Relaxed structures: Sc2AlSi2

In Sc2AlSi2, one Al atom in 6 was replaced by Ge, Cd or Tl. All runs used one cell of 30 atoms, in which the atoms and the lattice relaxed.

Sc2AlSi2 (P4/mbm), relaxed in LDA+SOC (our DFT code):
{"group": "P4/mbm", "cell": {"a": 6.497, "c": 3.914}, "sites": [["Al", "2b", 0, 0, 0.5], ["Sc", "4g", 0.1752, 0.6752, 0], ["Si", "4h", 0.1267, 0.3733, 0.5]]}

Sc2AlSi2 (P4/mbm), relaxed in r2SCAN+SOC (our DFT code):
{"group": "P4/mbm", "cell": {"a": 6.582, "c": 4.0}, "sites": [["Al", "2b", 0, 0, 0.5], ["Sc", "4g", 0.1759, 0.6759, 0], ["Si", "4h", 0.1262, 0.3738, 0.5]]}

Sc2AlSi2 (P4/mbm), relaxed in HSE12 (our DFT code):
{"group": "P4/mbm", "cell": {"a": 6.568, "c": 3.988}, "sites": [["Al", "2b", 0, 0, 0.5], ["Sc", "4g", 0.176, 0.676, 0], ["Si", "4h", 0.1263, 0.3737, 0.5]]}

Sc2AlSi2 (P4/mbm), relaxed in HSE06 (our DFT code):
{"group": "P4/mbm", "cell": {"a": 6.577, "c": 3.993}, "sites": [["Al", "2b", 0, 0, 0.5], ["Sc", "4g", 0.176, 0.676, 0], ["Si", "4h", 0.1264, 0.3736, 0.5]]}

Ge substituting for Al in Sc2AlSi2 (P4/mbm), 1 in 6, relaxed in r2SCAN (our DFT code):
{"group": "P4/m", "cell": {"a": 6.595, "c": 11.967}, "sites": [["Al", "1c", 0.5, 0.5, 0], ["Al", "2g", 0, 0, 0.3367], ["Al", "2h", 0.5, 0.5, 0.332], ["Ge", "1a", 0, 0, 0], ["Sc", "4k", 0.1772, 0.6749, 0.5], ["Sc", "8l", 0.1746, 0.6786, 0.1657], ["Si", "4j", 0.1305, 0.3815, 0], ["Si", "8l", 0.1262, 0.3736, 0.3329]]}

Ge substituting for Al in Sc2AlSi2 (P4/mbm), 1 in 6, relaxed in PBEsol (VASP):
{"group": "P4/m", "cell": {"a": 6.563, "c": 11.854}, "sites": [["Al", "1c", 0.5, 0.5, 0], ["Al", "2g", 0, 0, 0.3368], ["Al", "2h", 0.5, 0.5, 0.3318], ["Ge", "1a", 0, 0, 0], ["Sc", "4k", 0.1767, 0.6743, 0.5], ["Sc", "8l", 0.1737, 0.6783, 0.1658], ["Si", "4j", 0.1305, 0.38, 0], ["Si", "8l", 0.1267, 0.3732, 0.3329]]}

Ge substituting for Al in Sc2AlSi2 (P4/mbm), 1 in 6, relaxed in LDA+SOC (our DFT code):
{"group": "P4/m", "cell": {"a": 6.504, "c": 11.718}, "sites": [["Al", "1c", 0.5, 0.5, 0], ["Al", "2g", 0, 0, 0.3373], ["Al", "2h", 0.5, 0.5, 0.3317], ["Ge", "1a", 0, 0, 0], ["Sc", "4k", 0.1765, 0.674, 0.5], ["Sc", "8l", 0.173, 0.6787, 0.1657], ["Si", "4j", 0.131, 0.3804, 0], ["Si", "8l", 0.1269, 0.3732, 0.3328]]}

Ge substituting for Al in Sc2AlSi2 (P4/mbm), 1 in 6, relaxed in r2SCAN+SOC (our DFT code):
{"group": "P4/m", "cell": {"a": 6.594, "c": 11.967}, "sites": [["Al", "1c", 0.5, 0.5, 0], ["Al", "2g", 0, 0, 0.3367], ["Al", "2h", 0.5, 0.5, 0.332], ["Ge", "1a", 0, 0, 0], ["Sc", "4k", 0.1772, 0.6749, 0.5], ["Sc", "8l", 0.1745, 0.6786, 0.1657], ["Si", "4j", 0.1305, 0.3815, 0], ["Si", "8l", 0.1262, 0.3736, 0.3329]]}

Ge substituting for Al in Sc2AlSi2 (P4/mbm), 1 in 6, relaxed in HSE12 (our DFT code):
{"group": "P4/m", "cell": {"a": 6.579, "c": 11.933}, "sites": [["Al", "1c", 0.5, 0.5, 0], ["Al", "2g", 0, 0, 0.3365], ["Al", "2h", 0.5, 0.5, 0.3319], ["Ge", "1a", 0, 0, 0], ["Sc", "4k", 0.1775, 0.6749, 0.5], ["Sc", "8l", 0.175, 0.6785, 0.1656], ["Si", "4j", 0.1301, 0.3807, 0], ["Si", "8l", 0.1261, 0.3731, 0.3329]]}

Ge substituting for Al in Sc2AlSi2 (P4/mbm), 1 in 6, relaxed in HSE06 (our DFT code):
{"group": "P4/m", "cell": {"a": 6.589, "c": 11.949}, "sites": [["Al", "1c", 0.5, 0.5, 0], ["Al", "2g", 0, 0, 0.3364], ["Al", "2h", 0.5, 0.5, 0.332], ["Ge", "1a", 0, 0, 0], ["Sc", "4k", 0.1774, 0.675, 0.5], ["Sc", "8l", 0.1749, 0.6785, 0.1656], ["Si", "4j", 0.1302, 0.3807, 0], ["Si", "8l", 0.1262, 0.3732, 0.3329]]}

Cd substituting for Al in Sc2AlSi2 (P4/mbm), 1 in 6, relaxed in r2SCAN (our DFT code):
{"group": "P4/m", "cell": {"a": 6.627, "c": 11.972}, "sites": [["Al", "1c", 0.5, 0.5, 0], ["Al", "2g", 0, 0, 0.3317], ["Al", "2h", 0.5, 0.5, 0.3345], ["Cd", "1a", 0, 0, 0], ["Sc", "4k", 0.175, 0.6766, 0.5], ["Sc", "8l", 0.1775, 0.6745, 0.1686], ["Si", "4j", 0.1312, 0.3837, 0], ["Si", "8l", 0.1259, 0.3745, 0.334]]}

Cd substituting for Al in Sc2AlSi2 (P4/mbm), 1 in 6, relaxed in PBEsol (VASP):
{"group": "P4/m", "cell": {"a": 6.594, "c": 11.851}, "sites": [["Al", "1c", 0.5, 0.5, 0], ["Al", "2g", 0, 0, 0.3317], ["Al", "2h", 0.5, 0.5, 0.3344], ["Cd", "1a", 0, 0, 0], ["Sc", "4k", 0.1745, 0.676, 0.5], ["Sc", "8l", 0.1767, 0.674, 0.1682], ["Si", "4j", 0.1313, 0.3822, 0], ["Si", "8l", 0.1263, 0.374, 0.3339]]}

Cd substituting for Al in Sc2AlSi2 (P4/mbm), 1 in 6, relaxed in LDA+SOC (our DFT code):
{"group": "P4/m", "cell": {"a": 6.534, "c": 11.717}, "sites": [["Al", "1c", 0.5, 0.5, 0], ["Al", "2g", 0, 0, 0.3319], ["Al", "2h", 0.5, 0.5, 0.3342], ["Cd", "1a", 0, 0, 0], ["Sc", "4k", 0.1746, 0.6757, 0.5], ["Sc", "8l", 0.1764, 0.6741, 0.1681], ["Si", "4j", 0.131, 0.3815, 0], ["Si", "8l", 0.1264, 0.3739, 0.3339]]}

Cd substituting for Al in Sc2AlSi2 (P4/mbm), 1 in 6, relaxed in r2SCAN+SOC (our DFT code):
{"group": "P4/m", "cell": {"a": 6.626, "c": 11.973}, "sites": [["Al", "1c", 0.5, 0.5, 0], ["Al", "2g", 0, 0, 0.3319], ["Al", "2h", 0.5, 0.5, 0.3343], ["Cd", "1a", 0, 0, 0], ["Sc", "4k", 0.1751, 0.6765, 0.5], ["Sc", "8l", 0.1774, 0.6746, 0.1686], ["Si", "4j", 0.1312, 0.3836, 0], ["Si", "8l", 0.1259, 0.3746, 0.334]]}

Cd substituting for Al in Sc2AlSi2 (P4/mbm), 1 in 6, relaxed in HSE12 (our DFT code):
{"group": "P4/m", "cell": {"a": 6.614, "c": 11.936}, "sites": [["Al", "1c", 0.5, 0.5, 0], ["Al", "2g", 0, 0, 0.3317], ["Al", "2h", 0.5, 0.5, 0.3346], ["Cd", "1a", 0, 0, 0], ["Sc", "4k", 0.1749, 0.6766, 0.5], ["Sc", "8l", 0.1776, 0.6743, 0.1688], ["Si", "4j", 0.1315, 0.3837, 0], ["Si", "8l", 0.126, 0.3744, 0.3341]]}

Cd substituting for Al in Sc2AlSi2 (P4/mbm), 1 in 6, relaxed in HSE06 (our DFT code):
{"group": "P4/m", "cell": {"a": 6.622, "c": 11.952}, "sites": [["Al", "1c", 0.5, 0.5, 0], ["Al", "2g", 0, 0, 0.3316], ["Al", "2h", 0.5, 0.5, 0.3345], ["Cd", "1a", 0, 0, 0], ["Sc", "4k", 0.1749, 0.6766, 0.5], ["Sc", "8l", 0.1776, 0.6743, 0.1687], ["Si", "4j", 0.1315, 0.3836, 0], ["Si", "8l", 0.126, 0.3744, 0.3341]]}

Tl substituting for Al in Sc2AlSi2 (P4/mbm), 1 in 6, relaxed in r2SCAN (our DFT code):
{"group": "P4/m", "cell": {"a": 6.644, "c": 11.964}, "sites": [["Al", "1c", 0.5, 0.5, 0], ["Al", "2g", 0, 0, 0.3357], ["Al", "2h", 0.5, 0.5, 0.3339], ["Sc", "4k", 0.1761, 0.6755, 0.5], ["Sc", "8l", 0.1769, 0.6757, 0.1687], ["Si", "4j", 0.1366, 0.3915, 0], ["Si", "8l", 0.1256, 0.374, 0.334], ["Tl", "1a", 0, 0, 0]]}

Tl substituting for Al in Sc2AlSi2 (P4/mbm), 1 in 6, relaxed in PBEsol (VASP):
{"group": "P4/m", "cell": {"a": 6.612, "c": 11.842}, "sites": [["Al", "1c", 0.5, 0.5, 0], ["Al", "2g", 0, 0, 0.3358], ["Al", "2h", 0.5, 0.5, 0.3338], ["Sc", "4k", 0.1756, 0.6749, 0.5], ["Sc", "8l", 0.176, 0.6754, 0.1684], ["Si", "4j", 0.1365, 0.3899, 0], ["Si", "8l", 0.1262, 0.3737, 0.3339], ["Tl", "1a", 0, 0, 0]]}

Tl substituting for Al in Sc2AlSi2 (P4/mbm), 1 in 6, relaxed in LDA+SOC (our DFT code):
{"group": "P4/m", "cell": {"a": 6.552, "c": 11.704}, "sites": [["Al", "1c", 0.5, 0.5, 0], ["Al", "2g", 0, 0, 0.336], ["Al", "2h", 0.5, 0.5, 0.3335], ["Sc", "4k", 0.1756, 0.6747, 0.5], ["Sc", "8l", 0.1753, 0.6759, 0.1681], ["Si", "4j", 0.1365, 0.3896, 0], ["Si", "8l", 0.1264, 0.3737, 0.3338], ["Tl", "1a", 0, 0, 0]]}

Tl substituting for Al in Sc2AlSi2 (P4/mbm), 1 in 6, relaxed in r2SCAN+SOC (our DFT code):
{"group": "P4/m", "cell": {"a": 6.64, "c": 11.965}, "sites": [["Al", "1c", 0.5, 0.5, 0], ["Al", "2g", 0, 0, 0.336], ["Al", "2h", 0.5, 0.5, 0.3336], ["Sc", "4k", 0.1763, 0.6754, 0.5], ["Sc", "8l", 0.1765, 0.6761, 0.1686], ["Si", "4j", 0.1365, 0.3912, 0], ["Si", "8l", 0.1257, 0.374, 0.3339], ["Tl", "1a", 0, 0, 0]]}

Tl substituting for Al in Sc2AlSi2 (P4/mbm), 1 in 6, relaxed in HSE12 (our DFT code):
{"group": "P4/m", "cell": {"a": 6.627, "c": 11.928}, "sites": [["Al", "1c", 0.5, 0.5, 0], ["Al", "2g", 0, 0, 0.3357], ["Al", "2h", 0.5, 0.5, 0.3339], ["Sc", "4k", 0.1762, 0.6756, 0.5], ["Sc", "8l", 0.177, 0.6755, 0.1686], ["Si", "4j", 0.1367, 0.3908, 0], ["Si", "8l", 0.1257, 0.3737, 0.334], ["Tl", "1a", 0, 0, 0]]}

Tl substituting for Al in Sc2AlSi2 (P4/mbm), 1 in 6, relaxed in HSE06 (our DFT code):
{"group": "P4/m", "cell": {"a": 6.636, "c": 11.944}, "sites": [["Al", "1c", 0.5, 0.5, 0], ["Al", "2g", 0, 0, 0.3357], ["Al", "2h", 0.5, 0.5, 0.3339], ["Sc", "4k", 0.1762, 0.6756, 0.5], ["Sc", "8l", 0.177, 0.6755, 0.1686], ["Si", "4j", 0.1367, 0.3909, 0], ["Si", "8l", 0.1258, 0.3737, 0.334], ["Tl", "1a", 0, 0, 0]]}
